Relaxed structures: Mn2AuGa

In Mn2AuGa, every Ga atom was replaced by Al, Ge or In. Each began in the structure of Mn2AuGa, and the atoms and the lattice relaxed within its symmetry.

Mn2AuGa (P4/mmm), spin-polarized, unstable to distortion according to a learned potential, relaxed in PBE (VASP):
{"group": "P4/mmm", "cell": {"a": 3.296, "c": 5.649}, "sites": [["Au", "1d", 0.5, 0.5, 0.5], ["Ga", "1c", 0.5, 0.5, 0], ["Mn", "2g", 0, 0, 0.2406]]}

Mn2AuAl (P4/mmm), spin-polarized, unstable to distortion according to a learned potential, relaxed in PBE (VASP):
{"group": "P4/mmm", "cell": {"a": 3.318, "c": 5.503}, "sites": [["Al", "1c", 0.5, 0.5, 0], ["Au", "1d", 0.5, 0.5, 0.5], ["Mn", "2g", 0, 0, 0.2428]]}

Mn2AuIn (P4/mmm), spin-polarized, unstable to distortion according to a learned potential, relaxed in PBE (VASP):
{"group": "P4/mmm", "cell": {"a": 3.413, "c": 5.934}, "sites": [["Au", "1d", 0.5, 0.5, 0.5], ["In", "1c", 0.5, 0.5, 0], ["Mn", "2g", 0, 0, 0.2705]]}
